Relaxed structures: ScNbO4

Films of ScNbO4 with (001) faces were cut to different thicknesses. Each has the bulk's composition, and bare surfaces. The in-plane lattice was held at the bulk's, and all atoms relaxed.

The (001) surface of ScNbO4 (P2/c), 5.1 Å film, relaxed in r2SCAN (VASP):
12
Lattice="4.8281 0 0 0 5.6946 0 0 0 17.439" pbc="T T F"
O 3.631 0.366 6.624
O 3.734 3.263 6.65
Sc 2.586 1.851 7.517
Nb 4.465 4.667 7.524
O 1.321 3.681 8.05
O 0.923 0.769 8.227
O 3.7 4.925 9.212
O 3.302 2.014 9.389
Nb 0.158 1.028 9.915
Sc 2.036 3.844 9.922
O 0.889 2.432 10.789
O 0.991 5.329 10.815

The (001) surface of ScNbO4 (P2/c), 7.6 Å film, relaxed in r2SCAN (VASP):
18
Lattice="4.8281 0 0 0 5.6946 0 0 0 19.9764" pbc="T T F"
O 3.688 0.461 6.618
O 3.696 3.359 6.632
Sc 2.468 1.906 7.418
Nb 4.531 4.725 7.493
O 1.308 3.647 8.063
O 0.94 0.706 8.365
O 3.677 5.021 9.149
O 3.431 2.175 9.19
Nb 4.7 1.03 9.988
Sc 2.286 3.794 9.988
O 1.141 2.175 10.787
O 0.894 5.021 10.827
O 3.632 0.706 11.612
O 3.263 3.647 11.914
Nb 0.041 4.725 12.484
Sc 2.104 1.906 12.558
O 0.875 3.359 13.344
O 0.884 0.461 13.358

The (001) surface of ScNbO4 (P2/c), 7.6 Å film, relaxed in PBEsol (VASP):
18
Lattice="4.8125 0 0 0 5.6662 0 0 0 19.9764" pbc="T T F"
O 3.687 0.47 6.63
O 3.677 3.347 6.644
Sc 2.472 1.897 7.427
Nb 4.524 4.705 7.509
O 1.307 3.628 8.072
O 0.937 0.7 8.367
O 3.414 2.16 9.19
O 3.665 4.992 9.16
Nb 4.685 1.016 9.988
Sc 2.278 3.765 9.988
O 1.142 2.16 10.786
O 0.892 4.992 10.816
O 3.619 0.7 11.609
O 3.25 3.628 11.904
Sc 2.084 1.897 12.549
Nb 0.033 4.705 12.467
O 0.87 0.47 13.346
O 0.88 3.347 13.333

The (001) surface of ScNbO4 (P2/c), 10.1 Å film, relaxed in r2SCAN (VASP):
24
Lattice="4.8281 0 0 0 5.6946 0 0 0 22.5138" pbc="T T F"
O 3.753 0.401 6.59
O 3.676 3.293 6.602
Sc 2.543 1.817 7.436
Nb 4.517 4.64 7.479
O 1.297 3.552 8.035
O 0.995 0.606 8.371
O 3.674 4.947 9.12
O 3.459 2.096 9.203
Sc 2.16 3.806 9.912
Nb 4.827 0.988 9.975
O 1.148 2.184 10.806
O 0.885 5.074 10.916
O 3.635 0.621 11.598
O 3.372 3.51 11.708
Nb 4.521 4.707 12.539
Sc 2.36 1.889 12.602
O 1.061 3.598 13.311
O 0.846 0.748 13.394
O 3.525 5.088 14.143
O 3.223 2.143 14.479
Nb 0.004 1.054 15.035
Sc 1.977 3.878 15.078
O 0.844 2.402 15.912
O 0.767 5.294 15.924

The (001) surface of ScNbO4 (P2/c), 10.1 Å film, relaxed in PBEsol (VASP):
24
Lattice="4.8125 0 0 0 5.6662 0 0 0 22.5138" pbc="T T F"
O 3.756 0.41 6.61
O 3.647 3.281 6.62
Sc 2.546 1.804 7.456
Nb 4.502 4.618 7.505
O 1.288 3.525 8.05
O 0.997 0.591 8.38
O 3.656 4.926 9.141
O 3.448 2.09 9.212
Sc 2.144 3.783 9.915
Nb 0.002 0.979 9.979
O 1.153 2.17 10.814
O 0.88 5.043 10.918
O 3.626 0.623 11.595
O 3.353 3.496 11.7
Nb 4.503 4.687 12.535
Sc 2.362 1.883 12.599
O 1.058 3.576 13.302
O 0.849 0.74 13.373
O 3.509 5.075 14.134
O 3.217 2.141 14.464
Nb 0.003 1.048 15.008
Sc 1.96 3.863 15.057
O 0.858 2.385 15.893
O 0.75 5.257 15.903
